Relaxed structures: ScN

One point defect at a time was put into ScN: N vacancy; Sc vacancy. The perfect cell has 32 atoms. Its lattice was held, and the atoms relaxed.

A neutral N vacancy in ScN (Fm-3m), 32-atom cell, relaxed in PBE:
{"group": "Im-3m", "cell": {"a": 9.022}, "sites": [["N", "6b", 0, 0, 0.5], ["N", "24h", 0, 0.249, 0.249], ["Sc", "8c", 0.25, 0.25, 0.25], ["Sc", "12d", 0, 0.25, 0.5], ["Sc", "12e", 0, 0, 0.2583]]}

A neutral Sc vacancy in ScN (Fm-3m), 32-atom cell, spin-polarized, relaxed in PBE:
{"group": "Im-3m", "cell": {"a": 9.022}, "sites": [["N", "8c", 0.25, 0.25, 0.25], ["N", "12d", 0, 0.25, 0.5], ["N", "12e", 0, 0, 0.2642], ["Sc", "6b", 0, 0, 0.5], ["Sc", "24h", 0, 0.2466, 0.2466]]}
